Y6P3As2Bi (C2/m)

This crystal was derived from La6P3As2Bi (C2/m) by replacing La by Y.

We optimised the atoms and lattice with plane-wave r2SCAN in VASP, keeping the symmetry. For comparison we relaxed it with PBEsol (VASP) and the machine-learned potential PET-OMat-S.

Computing times, on virtual CPUs of a shared Intel Xeon server
Method | k-points | One run
r2SCAN (VASP) | 7×4×7 | not given
r2SCAN (GPAW) | 7×4×7 | 19 min on 8 CPUs
PBEsol (VASP) | 7×4×7 | not given
HSE06 (VASP) | 4×2×4 | not given
PET-OMat-S | n/a | under 1 s on 1 CPU
One run is the wall time to compute the 12-atom cell from scratch, at fixed geometry with those k-points, plus any analysis of its bands, orbitals and charges, which differs between methods.

The formation energy's elemental references include orthorhombic P. The density of states is a broadened average over interpolated bands, and can be 20% or more from the value at the Fermi level itself.

The crystal is monoclinic (C2/m). Its primitive cell in extended XYZ format, in Å:
12
Lattice="0 4.1089 0 -1.9268 0 8.0585 8.9998 -2.0544 0.0011" pbc="T T T"
P -0.963 0 4.029
P 5.687 0 1.358
P 1.386 2.054 6.702
As 4.711 0 5.362
As 2.362 2.054 2.698
Y 1.877 0 4.727
Y 5.196 2.054 3.333
Y 2.976 0 0.681
Y 4.097 2.054 7.379
Y 8.46 0 2.175
Y -1.387 2.054 5.885
Bi 0 0 0

Property | r2SCAN | PBEsol | PET-OMat-S
Formation energy (eV/atom) | −1.711 | −1.495 | −1.462
Volume per atom (Å³) | 24.83 | 23.85 | 24.81
Bulk modulus (GPa) | n/a | n/a | 72
Density of states within 0.4 eV of E_F (states/eV per atom) | 0.11 | 0.16 | n/a

It has no band gap in r2SCAN.

At 0 K, PET-OMat-S finds no imaginary vibration in a supercell of 24 atoms.